Relaxed structures: MoAs2

One point defect at a time was put into MoAs2: As vacancy; H interstitial; B interstitial. The perfect cell has 27 atoms. Its lattice was held, and the atoms relaxed.

A neutral As vacancy in MoAs2 (I4/mmm), 27-atom cell, relaxed in PBE+D3(BJ) (VASP):
{"group": "I4mm", "cell": {"a": 10.051, "c": 8.396}, "sites": [["As", "2a", 0, 0, 0.1743], ["As", "8c", 0.1581, 0.1581, 0.8435], ["As", "8c", 0.1582, 0.1582, 0.5022], ["As", "8d", 0, 0.3328, 0.0146], ["As", "8d", 0, 0.333, 0.3311], ["Mo", "2a", 0, 0, 0.6727], ["Mo", "8c", 0.1855, 0.1855, 0.173], ["Mo", "8d", 0, 0.3256, 0.6728]]}

A neutral H interstitial in MoAs2 (I4/mmm), 27-atom cell, relaxed in PBE+D3(BJ) (VASP):
{"group": "I-4m2", "cell": {"a": 10.051, "c": 8.396}, "sites": [["As", "4f", 0, 0.5, 0.5875], ["As", "8i", 0, 0.1663, 0.9131], ["As", "8i", 0, 0.1726, 0.5897], ["As", "16j", 0.1662, 0.3333, 0.0874], ["H", "2b", 0, 0, 0.5], ["Mo", "2c", 0, 0.5, 0.25], ["Mo", "8h", 0.1678, 0.3322, 0.75], ["Mo", "8i", 0, 0.1707, 0.247]]}

A neutral B interstitial in MoAs2 (I4/mmm), 27-atom cell, relaxed in PBE+D3(BJ) (VASP):
{"group": "I-4m2", "cell": {"a": 10.051, "c": 8.396}, "sites": [["As", "4f", 0, 0.5, 0.5905], ["As", "8i", 0, 0.1629, 0.9099], ["As", "8i", 0, 0.1889, 0.5892], ["As", "16j", 0.1623, 0.331, 0.0881], ["B", "2b", 0, 0, 0.5], ["Mo", "2c", 0, 0.5, 0.25], ["Mo", "8h", 0.1746, 0.3254, 0.75], ["Mo", "8i", 0, 0.1716, 0.2531]]}
